Relaxed structures: Na2Ba2UO2S4

Biaxial strain was applied to Na2Ba2UO2S4 in the (001) plane. Positive strain is tensile. The atoms and the rest of the lattice relaxed, so that the only stress is the imposed one.

Na2Ba2UO2S4 (P-1), relaxed in r2SCAN:
{"group": "P-1", "cell": {"a": 6.394, "b": 6.743, "c": 6.793, "alpha": 81.21, "beta": 67.13, "gamma": 72.77}, "sites": [["Ba", "2i", 0.4188, 0.8097, 0.3247], ["Na", "2i", 0.1294, 0.4064, 0.2105], ["O", "2i", 0.2352, 0.0847, 0.0445], ["S", "2i", 0.1014, 0.1989, 0.6176], ["S", "2i", 0.3191, 0.6575, 0.8197], ["U", "1a", 0, 0, 0]]}

Na2Ba2UO2S4 (P-1), +1.5% biaxial strain in the (001) plane, relaxed in r2SCAN:
{"group": "P-1", "cell": {"a": 6.484, "b": 6.73, "c": 6.842, "alpha": 81.27, "beta": 72.71, "gamma": 66.81}, "sites": [["Ba", "2i", 0.4193, 0.3218, 0.8075], ["Na", "2i", 0.1158, 0.2125, 0.4077], ["O", "2i", 0.2345, 0.0444, 0.08], ["S", "2i", 0.1057, 0.6144, 0.1962], ["S", "2i", 0.3101, 0.8217, 0.6557], ["U", "1a", 0, 0, 0]]}

Na2Ba2UO2S4 (P-1), +1.5% biaxial strain in the (001) plane, relaxed in PBEsol:
{"group": "P-1", "cell": {"a": 6.416, "b": 6.673, "c": 6.792, "alpha": 81.18, "beta": 72.25, "gamma": 66.61}, "sites": [["Ba", "2i", 0.42, 0.3216, 0.8084], ["Na", "2i", 0.1207, 0.2119, 0.4083], ["O", "2i", 0.2383, 0.0437, 0.0803], ["S", "2i", 0.1057, 0.6146, 0.1937], ["S", "2i", 0.315, 0.8183, 0.656], ["U", "1a", 0, 0, 0]]}

Na2Ba2UO2S4 (P-1), +3% biaxial strain in the (001) plane, relaxed in r2SCAN:
{"group": "P-1", "cell": {"a": 6.58, "b": 6.669, "c": 6.943, "alpha": 81.28, "beta": 72.71, "gamma": 66.43}, "sites": [["Ba", "2i", 0.42, 0.3188, 0.8058], ["Na", "2i", 0.1052, 0.2143, 0.4094], ["O", "2i", 0.2334, 0.0443, 0.0757], ["S", "2i", 0.11, 0.6111, 0.1936], ["S", "2i", 0.3026, 0.8236, 0.6546], ["U", "1a", 0, 0, 0]]}

Na2Ba2UO2S4 (P-1), +3% biaxial strain in the (001) plane, relaxed in PBEsol:
{"group": "P-1", "cell": {"a": 6.511, "b": 6.613, "c": 6.893, "alpha": 81.18, "beta": 72.25, "gamma": 66.22}, "sites": [["Ba", "2i", 0.4207, 0.3185, 0.8068], ["Na", "2i", 0.1083, 0.2139, 0.4099], ["O", "2i", 0.2376, 0.0434, 0.0754], ["S", "2i", 0.1102, 0.6112, 0.1912], ["S", "2i", 0.3065, 0.8203, 0.6548], ["U", "1a", 0, 0, 0]]}

Na2Ba2UO2S4 (P-1), +4.5% biaxial strain in the (001) plane, relaxed in r2SCAN:
{"group": "P-1", "cell": {"a": 6.615, "b": 6.676, "c": 7.044, "alpha": 72.71, "beta": 81.18, "gamma": 66.0}, "sites": [["Ba", "2i", 0.316, 0.4209, 0.8045], ["Na", "2i", 0.2163, 0.0959, 0.4119], ["O", "2i", 0.0437, 0.2327, 0.0707], ["S", "2i", 0.1748, 0.7047, 0.3461], ["S", "2i", 0.3926, 0.8856, 0.8088], ["U", "1a", 0, 0, 0]]}

Na2Ba2UO2S4 (P-1), +4.5% biaxial strain in the (001) plane, relaxed in PBEsol:
{"group": "P-1", "cell": {"a": 6.561, "b": 6.606, "c": 6.993, "alpha": 72.25, "beta": 81.11, "gamma": 65.77}, "sites": [["Ba", "2i", 0.3156, 0.4217, 0.8057], ["Na", "2i", 0.2159, 0.0987, 0.4121], ["O", "2i", 0.0429, 0.2369, 0.0705], ["S", "2i", 0.1781, 0.7009, 0.3458], ["S", "2i", 0.3924, 0.8854, 0.8111], ["U", "1a", 0, 0, 0]]}

Na2Ba2UO2S4 (P-1), +4.5% biaxial strain in the (001) plane, other dimensions held, relaxed in r2SCAN:
{"group": "P-1", "cell": {"a": 6.676, "b": 6.846, "c": 7.044, "alpha": 80.9, "beta": 72.71, "gamma": 66.22}, "sites": [["Ba", "2i", 0.4181, 0.3222, 0.8095], ["Na", "2i", 0.1003, 0.2152, 0.4111], ["O", "2i", 0.2358, 0.0386, 0.0681], ["S", "2i", 0.1087, 0.6148, 0.1907], ["S", "2i", 0.2921, 0.8215, 0.6553], ["U", "1a", 0, 0, 0]]}

Na2Ba2UO2S4 (P-1), +4.5% biaxial strain in the (001) plane, other dimensions held, relaxed in PBEsol:
{"group": "P-1", "cell": {"a": 6.606, "b": 6.787, "c": 6.993, "alpha": 80.76, "beta": 72.25, "gamma": 66.03}, "sites": [["Ba", "2i", 0.4189, 0.322, 0.8107], ["Na", "2i", 0.1035, 0.2147, 0.4108], ["O", "2i", 0.2404, 0.0375, 0.0674], ["S", "2i", 0.1089, 0.6148, 0.1883], ["S", "2i", 0.295, 0.8183, 0.6555], ["U", "1a", 0, 0, 0]]}
